Crystal record: Cu2InAl3 (Fmm2)

The starting structure is that of Al2Cu (I4/mcm), with 1/4 of the Al replaced by In in one ordered arrangement.

GPAW relaxed the cell in PBEsol, with GPAW's PBE PAW data sets, plane waves to 550 eV, Gaussian smearing of 0.1 eV. A copy was also relaxed with the machine-learned potential PET-OMat-S.

Computing times, on virtual CPUs of a shared server
Method | k-points | One run
PBEsol (GPAW) | 10×10×10 | 3.6 min on 4 CPUs
PET-OMat-S | n/a | under 1 s on 1 CPU
One run is the wall time to compute the 6-atom cell from scratch, at fixed geometry with those k-points, plus any analysis of its bands, orbitals and charges, which differs between methods.

The density of states is a broadened average over interpolated bands, and can be 20% or more from the value at the Fermi level itself.

The crystal is orthorhombic, Fmm2 (No. 42), with a = 4.963 Å, b = 8.764 Å, c = 8.667 Å. Its sites are Al 8c (0, 0.339, 0.498), 4a (0, 0, 0.669); Cu 8b (1/4, 1/4, 0.243); In 4a (0, 0, 0.350).

Property | Method and value
Formation energy (eV/atom) | PBEsol gives −0.092, PET-OMat-S gives −0.055
Volume per atom (Å³) | PBEsol gives 15.71, PET-OMat-S gives 16.19
Bulk modulus (GPa) | PET-OMat-S gives 83
Density of states at E_F (states/eV per atom) | PBEsol gives 0.35

It has no band gap in PBEsol.

At 0 K, PET-OMat-S finds no imaginary vibration in a supercell of 48 atoms.